Triclinic BiI2Br from first principles

This crystal was modelled from YBr3 (R-3) by replacing Y by Bi, then replacing 66.7% of the Br by I in an ordered pattern.

Method
Our DFT code relaxed the cell in r2SCAN+D3(BJ), with our DFT code's soft PAW datasets, plane waves to 500 eV, Gaussian smearing of 0.02 eV. A copy was also relaxed with the hybrid HSE06+D3(BJ) (our DFT code) and rVV10 (our DFT code).

Computing times, on virtual CPUs of a shared AMD EPYC server
Method | k-points | One run
r2SCAN+D3(BJ) (our DFT code) | 4×4×4 | 1.8 min on 1 CPU
r2SCAN+D3(BJ) (VASP) | 4×4×4 | not given
rVV10 (our DFT code) | 4×4×4 | 78 s on 1 CPU
r2SCAN (VASP) | 4×4×4 | not given
SCAN+rVV10 (VASP) | 4×4×4 | not given
HISS (our DFT code) | 2×2×2 | 70 s on 1 CPU
HSE06+D3(BJ) (our DFT code) | 2×2×2 | 58 s on 1 CPU
One run is the wall time to compute the 8-atom cell from scratch, at fixed geometry with those k-points, plus any analysis of its bands, orbitals and charges, which differs between methods. Semilocal runs correct the energies, forces and stresses of HSE06+D3(BJ) (our DFT code) for a coarse k-mesh, and a single run's time leaves them out.

Spin-orbit coupling is left out of the properties listed below, though the crystal holds Bi and I. The formation energy's elemental references include the Br2 molecule and the I2 molecule. HSE06+D3(BJ) (our DFT code): In tests on layered crystals, this functional made a layer's own lattice about 1% too small, and put the layers about 3% too close. The HSE06+D3(BJ) k-mesh is coarse, which can put its gap about 0.05 eV off.

Structure
Triclinic, P1 (No. 1), with a = 7.415 Å, b = 7.452 Å, c = 8.061 Å, α = 116.7°, β = 90.5°, γ = 119.7°
Br (0.572, 0.499, 0.737), (0.772, 0.194, 0.266)
I (0.413, 0.488, 0.232), (0.915, 0.165, 0.760), (0.070, 0.819, 0.237), (0.259, 0.838, 0.768)
Bi (0.832, 0.663, 0.501), (0.168, 0.334, 0.500)

Properties
Band gap (eV): r2SCAN+D3(BJ) gives 2.76, HSE06+D3(BJ) gives 3.09, rVV10 gives 2.10
Formation energy (eV/atom): r2SCAN+D3(BJ) gives −0.871, HSE06+D3(BJ) gives −0.881, rVV10 gives −0.891
Volume per atom (Å³): r2SCAN+D3(BJ) gives 41.25, HSE06+D3(BJ) gives 38.27, rVV10 gives 40.64
Bulk modulus (GPa): r2SCAN+D3(BJ) gives 10, HSE06+D3(BJ) gives 14, rVV10 gives 14

In r2SCAN+D3(BJ) the gap is indirect; the valence edge is mainly I p; the conduction edge is mainly Bi p.

Stability
At 0 K, rVV10 finds no imaginary vibration at the zone centre. Its r2SCAN+D3(BJ) energy of mixing from BiBr3 and BiI3 in the R-3 structure is +5 meV/atom.